Relaxed structures: YZr2Zn9

In YZr2Zn9, one Zr atom in 6 was replaced by Sc, Nb or Hf. All runs used one cell of 36 atoms, in which the atoms and the lattice relaxed.

YZr2Zn9 (C2/m), relaxed in r2SCAN:
{"group": "C2/m", "cell": {"a": 9.101, "b": 5.25, "c": 8.832, "beta": 110.17}, "sites": [["Y", "2a", 0, 0, 0], ["Zn", "2d", 0, 0.5, 0.5], ["Zn", "4i", 0.0894, 0.5, 0.256], ["Zn", "4i", 0.1643, 0.5, 0.9937], ["Zn", "8j", 0.1669, 0.2439, 0.7441], ["Zr", "4i", 0.1432, 0, 0.4294]]}

YZr2Zn9 (C2/m), relaxed in PBEsol:
{"group": "C2/m", "cell": {"a": 9.024, "b": 5.205, "c": 8.78, "beta": 110.11}, "sites": [["Y", "2a", 0, 0, 0], ["Zn", "2d", 0, 0.5, 0.5], ["Zn", "4i", 0.0894, 0.5, 0.2561], ["Zn", "4i", 0.1645, 0.5, 0.9938], ["Zn", "8j", 0.1668, 0.244, 0.7439], ["Zr", "4i", 0.1435, 0, 0.4304]]}

Sc substituting for Zr in YZr2Zn9 (C2/m), 1 in 6, relaxed in r2SCAN:
36
Lattice="2.6302 -1.5185 -8.3048 0.0018 -9.0922 -0.0029 -7.8767 4.5476 0.0058" pbc="T T T"
Zn -5.243 -3.039 -8.242
Zn 0.012 -3.032 -8.245
Zn -2.625 1.515 -8.244
Zn 1.272 -8.34 -6.181
Zn -2.601 -6.021 -6.186
Zn -3.888 -3.792 -6.176
Zn -1.333 -3.802 -6.18
Zn 1.342 -3.83 -6.179
Zn -5.249 -1.489 -6.177
Zn -0.016 -1.476 -6.178
Zn -3.961 0.718 -6.183
Zn -1.286 0.742 -6.182
Zr 0.004 -6.063 -4.734
Zr -2.623 -1.516 -4.731
Sc -5.249 3.03 -4.746
Zn 0 -3.035 -4.152
Zn -2.62 1.513 -4.151
Zn -5.247 -3.027 -4.149
Zr -2.622 -4.546 -3.569
Zr -5.249 -0.001 -3.566
Zr 0 0 -3.565
Zn -1.27 -6.811 -2.125
Zn -5.248 -4.576 -2.111
Zn -0.009 -4.584 -2.12
Zn -1.35 -2.265 -2.124
Zn -6.589 -2.243 -2.121
Zn -3.909 -2.245 -2.117
Zn -2.612 -0.039 -2.122
Zn -6.536 2.288 -2.108
Zn -3.963 2.288 -2.108
Y -2.631 -4.551 -0.025
Zn -5.255 -3.02 -0.039
Zn -0.01 -3.032 -0.042
Y -5.25 0.009 -0.022
Y 0.005 -0.003 -0.025
Zn -2.614 1.509 -0.04

Sc substituting for Zr in YZr2Zn9 (C2/m), 1 in 6, relaxed in PBEsol:
36
Lattice="2.6081 -1.5058 -8.2551 0.0022 -9.0172 -0.0025 -7.8124 4.5105 0.005" pbc="T T T"
Zn -5.201 -3.012 -8.195
Zn 0.01 -3.007 -8.198
Zn -2.603 1.503 -8.197
Zn 1.263 -8.271 -6.141
Zn -2.581 -5.972 -6.145
Zn -3.858 -3.76 -6.137
Zn -1.323 -3.771 -6.14
Zn 1.33 -3.796 -6.14
Zn -5.206 -1.475 -6.138
Zn -0.016 -1.465 -6.139
Zn -3.928 0.714 -6.143
Zn -1.275 0.736 -6.144
Zr 0.003 -6.013 -4.7
Zr -2.602 -1.503 -4.697
Sc -5.206 3.006 -4.713
Zn -5.204 -3.001 -4.125
Zn -0.001 -3.01 -4.127
Zn -2.598 1.5 -4.126
Zr -2.599 -4.508 -3.551
Zr 0 0 -3.55
Zr -5.206 -0.002 -3.549
Zn -1.262 -6.752 -2.114
Zn -5.205 -4.539 -2.103
Zn -0.006 -4.546 -2.11
Zn -6.536 -2.228 -2.11
Zn -3.876 -2.229 -2.108
Zn -1.336 -2.243 -2.113
Zn -2.594 -0.038 -2.112
Zn -6.482 2.27 -2.1
Zn -3.932 2.27 -2.1
Y -2.609 -4.513 -0.023
Zn -5.211 -2.995 -0.039
Zn -0.009 -3.007 -0.042
Y -5.207 0.009 -0.02
Y 0.005 -0.003 -0.025
Zn -2.593 1.497 -0.04

Sc substituting for Zr in YZr2Zn9 (C2/m), 1 in 6, relaxed in HSE06:
36
Lattice="2.6614 -1.5366 -8.3888 0.0005 -9.1939 -0.0045 -7.963 4.5974 0.0089" pbc="T T T"
Zn -5.296 -3.077 -8.318
Zn 0.017 -3.069 -8.322
Zn -2.651 1.531 -8.32
Zn 1.276 -8.429 -6.23
Zn -2.618 -6.083 -6.235
Zn 1.359 -3.886 -6.226
Zn -3.918 -3.83 -6.221
Zn -1.344 -3.844 -6.224
Zn -5.306 -1.51 -6.22
Zn -0.025 -1.487 -6.225
Zn -4.004 0.712 -6.231
Zn -1.299 0.75 -6.227
Zr 0.005 -6.131 -4.779
Zr -2.65 -1.535 -4.775
Sc -5.305 3.063 -4.79
Zn -5.303 -3.064 -4.189
Zn 0.002 -3.069 -4.193
Zn -2.648 1.529 -4.192
Zr -2.648 -4.596 -3.61
Zr -5.306 -0.006 -3.605
Zr -0.002 0.001 -3.604
Zn -1.277 -6.89 -2.165
Zn -0.014 -4.64 -2.156
Zn -6.662 -2.261 -2.158
Zn -3.951 -2.264 -2.152
Zn -1.372 -2.294 -2.162
Zn -2.634 -0.045 -2.16
Zn -5.305 -4.629 -2.142
Zn -6.606 2.312 -2.138
Zn -4.007 2.314 -2.139
Y -2.663 -4.604 -0.031
Zn -0.016 -3.066 -0.044
Zn -5.315 -3.049 -0.04
Y -5.307 0.012 -0.026
Y 0.006 -0.004 -0.034
Zn -2.642 1.525 -0.042

Nb substituting for Zr in YZr2Zn9 (C2/m), 1 in 6, relaxed in r2SCAN:
36
Lattice="2.6208 -1.5131 -8.2822 0.0024 -9.0557 -0.0034 -7.846 4.5299 0.0069" pbc="T T T"
Y 0.011 -6.038 -8.273
Y -2.609 -1.517 -8.269
Zn -5.223 -3.021 -8.23
Zn 0.007 -3.022 -8.234
Zn -2.609 1.506 -8.231
Y -5.228 3.019 -8.224
Zn 1.301 -8.346 -6.156
Zn -2.643 -6.005 -6.153
Zn -3.908 -3.82 -6.15
Zn -1.342 -3.795 -6.16
Zn 1.356 -3.761 -6.154
Zn -5.228 -1.467 -6.156
Zn 0.035 -1.479 -6.153
Zn -1.265 0.73 -6.156
Zn -3.965 0.765 -6.149
Zr 0.006 -6.038 -4.723
Zr -2.612 -1.512 -4.72
Nb -5.232 3.021 -4.677
Zn -5.225 -3.032 -4.137
Zn 0.016 -3.015 -4.14
Zn -2.627 1.517 -4.141
Zr -2.652 -4.551 -3.577
Zr -5.228 0.047 -3.574
Zr 0.045 -0.026 -3.575
Zn -1.271 -6.779 -2.127
Zn -5.225 -4.573 -2.133
Zn 0.003 -4.565 -2.122
Zn -6.565 -2.243 -2.122
Zn -3.889 -2.246 -2.119
Zn -1.337 -2.249 -2.126
Zn -2.608 -0.036 -2.124
Zn -6.496 2.286 -2.13
Zn -3.958 2.285 -2.129
Zn -5.233 -3.024 -0.059
Zn 0.005 -3.011 -0.062
Zn -2.619 1.512 -0.059

Nb substituting for Zr in YZr2Zn9 (C2/m), 1 in 6, relaxed in PBEsol:
36
Lattice="2.5989 -1.5005 -8.2321 0.0022 -8.9835 -0.0028 -7.7833 4.4937 0.0056" pbc="T T T"
Y 0.011 -5.989 -8.221
Zn -5.183 -2.997 -8.182
Zn 0.006 -2.997 -8.184
Y -2.589 -1.505 -8.219
Zn -2.59 1.495 -8.185
Y -5.188 2.996 -8.172
Zn 1.29 -8.28 -6.117
Zn -2.622 -5.957 -6.114
Zn -3.877 -3.789 -6.113
Zn -1.33 -3.764 -6.121
Zn 1.345 -3.732 -6.115
Zn -5.187 -1.456 -6.118
Zn 0.034 -1.467 -6.114
Zn -1.257 0.726 -6.118
Zn -3.933 0.759 -6.111
Zr 0.006 -5.989 -4.688
Zr -2.592 -1.5 -4.686
Nb -5.191 2.997 -4.651
Zn -5.183 -3.008 -4.113
Zn 0.016 -2.991 -4.116
Zn -2.607 1.505 -4.117
Zr -2.625 -4.511 -3.559
Zr -5.187 0.039 -3.556
Zr 0.039 -0.023 -3.556
Zn -1.262 -6.723 -2.116
Zn -5.184 -4.536 -2.125
Zn 0.003 -4.527 -2.111
Zn -6.513 -2.227 -2.111
Zn -3.859 -2.228 -2.108
Zn -1.326 -2.229 -2.114
Zn -2.59 -0.035 -2.113
Zn -6.445 2.267 -2.122
Zn -3.926 2.267 -2.122
Zn -5.191 -3.002 -0.058
Zn 0.006 -2.987 -0.06
Zn -2.599 1.501 -0.058

Nb substituting for Zr in YZr2Zn9 (C2/m), 1 in 6, relaxed in HSE06:
36
Lattice="2.649 -1.5294 -8.3727 0.0019 -9.1452 -0.0051 -7.9228 4.5743 0.0101" pbc="T T T"
Y 0.016 -6.098 -8.361
Y -2.632 -1.536 -8.356
Zn -5.271 -3.053 -8.316
Zn 0.01 -3.054 -8.322
Zn -2.629 1.518 -8.314
Y -5.278 3.047 -8.301
Zn 1.313 -8.431 -6.21
Zn -2.67 -6.062 -6.203
Zn -3.944 -3.861 -6.201
Zn -1.357 -3.834 -6.21
Zn 1.373 -3.799 -6.206
Zn -5.279 -1.478 -6.205
Zn 0.037 -1.493 -6.205
Zn -1.271 0.734 -6.201
Zn -4.006 0.772 -6.198
Zr 0.008 -6.096 -4.773
Zr -2.637 -1.53 -4.768
Nb -5.283 3.05 -4.713
Zn -5.276 -3.066 -4.18
Zn 0.02 -3.043 -4.185
Zn -2.655 1.533 -4.185
Zr -2.683 -4.602 -3.621
Zr 0.053 -0.031 -3.62
Zr -5.278 0.054 -3.616
Zn -1.279 -6.847 -2.168
Zn -5.275 -4.622 -2.172
Zn 0.003 -4.613 -2.161
Zn -6.63 -2.264 -2.163
Zn -3.924 -2.267 -2.156
Zn -1.352 -2.271 -2.168
Zn -2.631 -0.04 -2.163
Zn -6.555 2.308 -2.167
Zn -3.998 2.308 -2.167
Zn -5.287 -3.056 -0.065
Zn 0.005 -3.039 -0.07
Zn -2.647 1.528 -0.065

Hf substituting for Zr in YZr2Zn9 (C2/m), 1 in 6, relaxed in r2SCAN:
36
Lattice="2.6299 -1.5184 -8.2881 0.0025 -9.0874 -0.0034 -7.8737 4.5459 0.0067" pbc="T T T"
Y -5.243 3.027 -8.277
Zn -5.24 -3.032 -8.23
Zn 0.008 -3.033 -8.233
Zn -2.618 1.512 -8.233
Zn 1.288 -8.357 -6.166
Zn -2.627 -6.022 -6.165
Zn -3.903 -3.813 -6.16
Zn -1.34 -3.806 -6.165
Zn 1.353 -3.801 -6.164
Zn -5.246 -1.478 -6.162
Zn 0.01 -1.479 -6.163
Zn -3.97 0.745 -6.162
Zn -1.277 0.737 -6.164
Zr 0.004 -6.06 -4.732
Zr -2.62 -1.515 -4.728
Hf -5.246 3.029 -4.713
Zn -5.245 -3.033 -4.141
Zn 0.007 -3.029 -4.145
Zn -2.625 1.515 -4.142
Zr -2.622 -4.544 -3.56
Zr -5.247 0.002 -3.557
Zr 0.004 -0.002 -3.558
Zn -1.275 -6.798 -2.123
Zn -5.245 -4.581 -2.121
Zn 0.005 -4.582 -2.122
Zn -6.591 -2.253 -2.118
Zn -3.901 -2.254 -2.119
Zn -1.342 -2.253 -2.122
Zn -2.621 -0.038 -2.119
Zn -6.526 2.291 -2.118
Zn -3.968 2.291 -2.122
Zn -0.002 -3.029 -0.053
Y -2.624 -4.544 -0.006
Zn -5.249 -3.025 -0.049
Y -5.248 0.003 -0.002
Zn -2.626 1.516 -0.049

Hf substituting for Zr in YZr2Zn9 (C2/m), 1 in 6, relaxed in PBEsol:
36
Lattice="2.6073 -1.5053 -8.2425 0.0034 -9.0107 -0.0028 -7.8086 4.5083 0.0056" pbc="T T T"
Zn -5.198 -3.005 -8.186
Zn 0.007 -3.007 -8.189
Zn -2.598 1.5 -8.189
Y -5.2 3.002 -8.235
Zn 1.278 -8.285 -6.131
Zn -2.604 -5.971 -6.13
Zn -3.87 -3.779 -6.126
Zn -1.328 -3.773 -6.13
Zn 1.341 -3.77 -6.129
Zn -5.202 -1.466 -6.127
Zn 0.009 -1.466 -6.128
Zn -3.936 0.738 -6.127
Zn -1.268 0.732 -6.13
Zr 0.004 -6.009 -4.698
Zr -2.599 -1.502 -4.695
Hf -5.203 3.004 -4.682
Zn -5.201 -3.005 -4.119
Zn 0.006 -3.004 -4.122
Zn -2.602 1.502 -4.119
Zr -2.599 -4.505 -3.548
Zr -5.203 0.001 -3.545
Zr 0.002 -0.001 -3.547
Zn -1.265 -6.741 -2.112
Zn -5.201 -4.541 -2.112
Zn 0.005 -4.543 -2.112
Zn -6.535 -2.234 -2.108
Zn -3.869 -2.235 -2.109
Zn -1.33 -2.234 -2.111
Zn -2.6 -0.036 -2.109
Zn -6.473 2.273 -2.109
Zn -3.935 2.272 -2.112
Zn -0.001 -3.005 -0.051
Y -2.602 -4.506 -0.005
Zn -5.204 -2.999 -0.048
Y -5.204 0.004 -0.002
Zn -2.603 1.503 -0.049

Hf substituting for Zr in YZr2Zn9 (C2/m), 1 in 6, relaxed in HSE06:
36
Lattice="2.6616 -1.5367 -8.365 0.0002 -9.1921 -0.005 -7.961 4.5963 0.01" pbc="T T T"
Y -5.298 3.059 -8.353
Zn -5.294 -3.072 -8.301
Zn 0.014 -3.071 -8.306
Zn -2.643 1.526 -8.303
Zn 1.297 -8.452 -6.208
Zn -2.653 -6.089 -6.206
Zn -3.94 -3.858 -6.198
Zn -1.358 -3.852 -6.205
Zn 1.371 -3.851 -6.203
Zn -5.304 -1.494 -6.2
Zn 0.008 -1.493 -6.203
Zn -4.014 0.746 -6.201
Zn -1.286 0.742 -6.201
Zr 0.004 -6.131 -4.776
Zr -2.649 -1.534 -4.771
Hf -5.302 3.061 -4.754
Zn -5.303 -3.067 -4.178
Zn 0.005 -3.066 -4.183
Zn -2.65 1.53 -4.179
Zr -2.65 -4.598 -3.591
Zr -5.304 -0.002 -3.586
Zr 0.004 -0.002 -3.59
Zn -1.286 -6.877 -2.161
Zn -5.303 -4.639 -2.154
Zn 0.003 -4.64 -2.16
Zn -6.667 -2.277 -2.156
Zn -3.941 -2.279 -2.155
Zn -1.361 -2.279 -2.161
Zn -2.648 -0.044 -2.156
Zn -4.014 2.318 -2.156
Zn -6.595 2.316 -2.149
Zn -5.311 -3.057 -0.051
Zn -0.008 -3.064 -0.056
Zn -2.656 1.533 -0.052
Y -2.656 -4.598 -0.008
Y -5.307 0.003 -0.003
